Hexagonal MoSbBr from first principles

This crystal was built from WPBr (P-6m2; itself made from WSe2 by substitution) by replacing P by Sb, then replacing W by Mo.

How was it computed?
We optimised the atoms and lattice with plane-wave rev-vdW-DF2 in VASP, keeping the symmetry.

Computing times, on virtual CPUs of a shared server
Method | k-points | One run
rev-vdW-DF2 (VASP) | 13×13×3 | 1.9 min on 4 CPUs
One run is the wall time to compute the 6-atom cell from scratch, at fixed geometry with those k-points, plus any analysis of its bands, orbitals and charges, which differs between methods.

A machine-learned potential finds that this structure, once disturbed, distorts and gains at least 203 meV per atom. The density of states is a broadened average over interpolated bands, and can be 20% or more from the value at the Fermi level itself. The formation energy's elemental references include the Br2 molecule.

Where are the atoms?
data_MoSbBr
_symmetry_space_group_name_H-M 'P-6m2'
_symmetry_Int_Tables_number 187
_cell_length_a 3.269
_cell_length_b 3.269
_cell_length_c 14.559
_cell_angle_alpha 90
_cell_angle_beta 90
_cell_angle_gamma 120
loop_
_atom_site_label
_atom_site_fract_x
_atom_site_fract_y
_atom_site_fract_z
Sb1 0 0 0.1418
Br1 0.6667 0.3333 0.3709
Mo1 0 0 0.5
Mo2 0.6667 0.3333 0

What does the calculation predict?
Formation energy (eV/atom): rev-vdW-DF2 gives 0.022
Volume per atom (Å³): rev-vdW-DF2 gives 22.45
Density of states at E_F (states/eV per atom): rev-vdW-DF2 gives 1.08

It has no band gap in rev-vdW-DF2, and the states at the Fermi level are mainly Mo d.

What is known of its stability?
In rev-vdW-DF2 it is unstable against its elements.